Relaxed structures: PbGe2Te3

Biaxial strain was applied to PbGe2Te3 in the (0001) plane. Positive strain is tensile. Indices refer to the conventional cell of the ordered crystal (P-3m1). On the cubic axes of the simpler crystal in which Ge and Pb aren't told apart, (0001) is of the type {111}. The atoms and the rest of the lattice relaxed, so that the only stress is the imposed one.

PbGe2Te3 (P-3m1), -0.5% biaxial strain in the (0001) plane, relaxed in PBE (GPAW):
{"group": "P-3m1", "cell": {"a": 4.331, "c": 10.877}, "sites": [["Ge", "2d", "1/3", "2/3", 0.6554], ["Pb", "1a", 0, 0, 0], ["Te", "1b", 0, 0, 0.5], ["Te", "2d", "1/3", "2/3", 0.191]]}

PbGe2Te3 (P-3m1), +0.5% biaxial strain in the (0001) plane, relaxed in PBE (GPAW):
{"group": "P-3m1", "cell": {"a": 4.375, "c": 10.787}, "sites": [["Ge", "2d", "1/3", "2/3", 0.6555], ["Pb", "1a", 0, 0, 0], ["Te", "1b", 0, 0, 0.5], ["Te", "2d", "1/3", "2/3", 0.1907]]}

PbGe2Te3 (P-3m1), +1% biaxial strain in the (0001) plane, relaxed in PBE (GPAW):
{"group": "P-3m1", "cell": {"a": 4.397, "c": 10.743}, "sites": [["Ge", "2d", "1/3", "2/3", 0.6555], ["Pb", "1a", 0, 0, 0], ["Te", "1b", 0, 0, 0.5], ["Te", "2d", "1/3", "2/3", 0.1906]]}

PbGe2Te3 (P-3m1), +1% biaxial strain in the (0001) plane, other dimensions held, relaxed in PBE (GPAW):
{"group": "P-3m1", "cell": {"a": 4.397, "c": 10.832}, "sites": [["Ge", "2d", "1/3", "2/3", 0.6556], ["Pb", "1a", 0, 0, 0], ["Te", "1b", 0, 0, 0.5], ["Te", "2d", "1/3", "2/3", 0.1906]]}
